Relaxed structures: TaMoS4

The amount of Cl in strained TaMoS4 was varied, by putting it in place of one S atom (next to 3 Ta) in cells of 24 and 6 atoms. In each cell the atoms and the lattice normal to the strained plane relaxed.

TaMoS4 (P-6m2), under -1% of biaxial strain in the (0001) plane, relaxed in PBE+D3(BJ) (VASP):
{"group": "P-6m2", "cell": {"a": 3.194, "c": 12.028}, "sites": [["Mo", "1e", "2/3", "1/3", 0], ["S", "2h", "1/3", "2/3", 0.1287], ["S", "2i", "2/3", "1/3", 0.3667], ["Ta", "1d", "1/3", "2/3", 0.5]]}

Cl substituting for S (next to 3 Ta) in TaMoS4 (P-6m2), under -1% of biaxial strain in the (0001) plane, 6.25% Cl, relaxed in PBE+D3(BJ) (VASP):
{"group": "P3m1", "cell": {"a": 6.389, "c": 12.096}, "sites": [["Cl", "1a", 0, 0, 0.3666], ["Mo", "1a", 0, 0, 0.999], ["Mo", "3d", 0.0001, 0.5001, 0.9988], ["S", "1a", 0, 0, 0.6272], ["S", "1b", "1/3", "2/3", 0.127], ["S", "1b", "1/3", "2/3", 0.8709], ["S", "3d", 0.0006, 0.5003, 0.6357], ["S", "3d", 0.0019, 0.5009, 0.3678], ["S", "3d", 0.333, 0.1665, 0.8708], ["S", "3d", 0.3338, 0.1669, 0.1269], ["Ta", "1b", "1/3", "2/3", 0.5022], ["Ta", "3d", 0.3477, 0.1738, 0.5024]]}

Cl substituting for S (next to 3 Ta) in TaMoS4 (P-6m2), under -1% of biaxial strain in the (0001) plane, 25% Cl, relaxed in PBE+D3(BJ) (VASP):
6
Lattice="1.5971 -2.7663 0 1.5971 2.7663 0 0 0 12.2591" pbc="T T T"
S 1.597 0.922 1.515
Cl 1.597 -0.922 4.493
Ta 1.597 0.922 6.204
S 1.597 -0.922 7.793
S 1.597 0.922 10.674
Mo 1.597 -0.922 12.228
